Monoclinic YLuAl2O6 from first principles

The starting structure is that of LaLuO3 (Pnma), with half of the Lu replaced by Y and La replaced by Al in one ordered arrangement.

We optimised the atoms and lattice with plane-wave r2SCAN in VASP, keeping the symmetry. We then ran the hybrid HSE06@PBE (GPAW) on the result. For comparison we relaxed it with PBEsol (VASP).

Computing times, on virtual CPUs of a shared server
Method | k-points | One run
r2SCAN (VASP) | 5×4×3 | not given
r2SCAN (GPAW) | 5×4×3 | 16 min on 8 CPUs
PBEsol (VASP) | 5×4×3 | not given
LAK (VASP) | 5×4×3 | not given
HSE06@PBE (GPAW) | 3×2×2 | 4 min on 6 CPUs
One run is the wall time to compute the 20-atom cell from scratch, at fixed geometry with those k-points, plus any analysis of its bands, orbitals and charges, which differs between methods.

A machine-learned potential finds that this structure, once disturbed, distorts and gains at least 216 meV per atom.

The crystal is monoclinic (P21/c). Its primitive cell in extended XYZ format, in Å:
20
Lattice="5.2267 0 -0.0253 0 5.2614 0 -5.2611 0 8.79" pbc="T T T"
O -1.92 3.375 7.963
O -0.724 0.77 7.921
O 1.885 1.886 0.802
O -1.941 3.4 5.239
O 0.711 4.517 3.568
O -0.745 0.744 5.197
O 0.8 3.664 6.622
O 0.689 4.492 0.844
O 1.907 1.861 3.526
O 3.431 4.228 2.227
O -3.465 1.033 6.538
O -0.835 1.598 2.143
Al -0.173 5.139 2.204
Al -2.804 2.753 6.599
Al 0.139 0.122 6.56
Al 2.77 2.509 2.165
Y 2.613 0 -0.013
Y -0.017 2.631 4.382
Lu -2.631 0 4.395
Lu 0 2.631 0

Property | r2SCAN | HSE06@PBE | PBEsol
Band gap (eV) | 3.56 | 4.66 | 2.82
Formation energy (eV/atom) | −3.419 | n/a | −3.176
Volume per atom (Å³) | 12.05 | n/a | 11.90
Harmonic-mean electron mass (m_e) | 0.418 | n/a | 0.379
Harmonic-mean hole mass (m_e) | 1.25 | n/a | 1.16

In r2SCAN the gap is direct; the valence edge is mainly O p.

At 0 K, the machine-learned potential SevenNet-l3i5 finds it unstable, with imaginary vibration at the zone centre (down to 85i cm⁻¹).